Relaxed structures: InGaPAs

One point defect at a time was put into InGaPAs: Ga vacancy (site 2 of 3); Ga vacancy (site 3 of 3). The perfect cell has 24 atoms. Its lattice was held, and the atoms relaxed.

InGaPAs (Pm), relaxed in r2SCAN (VASP):
{"group": "Pm", "cell": {"a": 7.103, "b": 4.074, "c": 10.023, "beta": 90.41}, "sites": [["As", "1a", 0.345, 0, 0.5802], ["As", "1b", 0.4859, 0.5, 0.2546], ["As", "1b", 0.8221, 0.5, 0.5908], ["Ga", "1b", 0.1605, 0.5, 0.164], ["Ga", "1b", 0.5005, 0.5, 0.5008], ["Ga", "1b", 0.8343, 0.5, 0.8381], ["In", "1a", 0.0002, 0, 0.4927], ["In", "1a", 0.332, 0, 0.841], ["In", "1a", 0.6731, 0, 0.1627], ["P", "1a", 0.0143, 0, 0.2396], ["P", "1a", 0.6809, 0, 0.9096], ["P", "1b", 0.1512, 0.5, 0.9259]]}

InGaPAs (Pm), relaxed in PBEsol (VASP):
{"group": "Pm", "cell": {"a": 7.078, "b": 4.064, "c": 9.994, "beta": 90.34}, "sites": [["As", "1a", 0.3448, 0, 0.5804], ["As", "1b", 0.4856, 0.5, 0.2546], ["As", "1b", 0.8226, 0.5, 0.591], ["Ga", "1b", 0.1599, 0.5, 0.164], ["Ga", "1b", 0.5009, 0.5, 0.501], ["Ga", "1b", 0.8346, 0.5, 0.8385], ["In", "1a", 0.0002, 0, 0.4921], ["In", "1a", 0.332, 0, 0.8413], ["In", "1a", 0.6729, 0, 0.1624], ["P", "1a", 0.014, 0, 0.2393], ["P", "1a", 0.681, 0, 0.9094], ["P", "1b", 0.1514, 0.5, 0.926]]}

A neutral Ga vacancy (site 2 of 3) in InGaPAs (Pm), 24-atom cell, relaxed in r2SCAN (VASP):
23
Lattice="0 -8.1483 0 7.1029 -4.0741 0.0328 0.026 4.0741 10.023" pbc="T T T"
Ga 5.984 -10.185 1.661
In 2.386 -8.065 1.684
Ga 5.966 -6.111 1.679
In 2.386 -4.157 1.684
P 7.044 -8.159 2.441
P 7.044 -4.063 2.441
As 3.668 -2.037 2.564
As 3.763 -6.111 2.801
In 7.06 -8.215 5.011
In 7.06 -4.008 5.011
Ga 3.566 -2.037 5.051
As 4.521 -8.027 5.737
As 4.521 -4.195 5.737
As 1.476 -6.111 5.927
As 1.24 -2.037 5.9
In 4.753 -4.076 8.372
Ga 1.185 -2.037 8.392
In 4.753 0.002 8.372
Ga 1.189 2.037 8.405
P 2.293 -4.061 9.143
P 2.293 -0.013 9.143
P 6.033 -6.111 9.283
P 6.032 -2.037 9.286

A neutral Ga vacancy (site 2 of 3) in InGaPAs (Pm), 24-atom cell, relaxed in PBEsol (VASP):
23
Lattice="0 -8.127 0 7.0782 -4.0635 0.0284 0.0198 4.0635 9.9936" pbc="T T T"
Ga 5.963 -10.159 1.649
In 2.392 -8.02 1.688
Ga 5.937 -6.095 1.676
In 2.392 -4.171 1.688
P 7.024 -8.14 2.429
P 7.024 -4.05 2.429
As 3.652 -2.032 2.557
As 3.765 -6.095 2.905
In 7.015 -8.209 4.997
In 7.015 -3.982 4.997
Ga 3.571 -2.032 5.049
As 4.456 -7.936 5.683
As 4.456 -4.255 5.683
As 1.531 -6.095 5.885
As 1.228 -2.032 5.874
In 4.73 -4.069 8.323
In 4.73 0.005 8.323
Ga 1.175 -2.032 8.364
Ga 1.186 2.032 8.375
P 2.284 -4.048 9.118
P 2.284 -0.015 9.118
P 6.002 -6.095 9.243
P 5.997 -2.032 9.243

A neutral Ga vacancy (site 3 of 3) in InGaPAs (Pm), 24-atom cell, relaxed in r2SCAN (VASP):
23
Lattice="0 -8.1483 0 7.1029 -4.0741 0.0328 0.026 4.0741 10.023" pbc="T T T"
In 2.29 -8.155 1.536
In 2.29 -4.068 1.536
Ga 5.954 -10.185 1.633
Ga 5.937 -6.111 1.67
P 6.997 -8.161 2.448
P 6.997 -4.061 2.448
As 3.633 -2.037 2.538
As 3.61 -6.111 2.57
In 0.091 -4.173 4.969
Ga 3.576 -2.037 5.024
In 0.091 0.099 4.969
Ga 3.545 -6.111 5.052
As 4.711 -8.155 5.839
As 4.711 -4.067 5.839
As 1.28 -2.037 5.911
As 1.381 -6.111 6.212
Ga 1.205 -2.037 8.416
In 4.743 -4.018 8.489
In 4.743 -0.056 8.489
P 2.237 -4.073 9.04
P 2.237 -0.001 9.04
P 6.023 -6.111 9.269
P 6.094 -2.037 9.347

A neutral Ga vacancy (site 3 of 3) in InGaPAs (Pm), 24-atom cell, relaxed in PBEsol (VASP):
23
Lattice="0 -8.127 0 7.0782 -4.0635 0.0284 0.0198 4.0635 9.9936" pbc="T T T"
In 2.274 -8.14 1.492
In 2.274 -4.05 1.492
Ga 5.938 -10.159 1.614
Ga 5.916 -6.095 1.657
P 6.977 -8.143 2.443
P 6.977 -4.047 2.443
As 3.581 -6.095 2.549
As 3.618 -2.032 2.517
Ga 3.499 -6.095 5.044
In 0.106 -4.189 4.964
Ga 3.564 -2.032 5.004
In 0.106 0.126 4.964
As 4.696 -8.131 5.826
As 4.696 -4.06 5.826
As 1.27 -2.032 5.896
As 1.376 -6.095 6.335
Ga 1.218 -2.032 8.408
In 4.712 -3.994 8.479
In 4.712 -0.07 8.479
P 2.192 -4.125 8.96
P 2.192 0.061 8.96
P 5.998 -6.095 9.227
P 6.116 -2.032 9.296
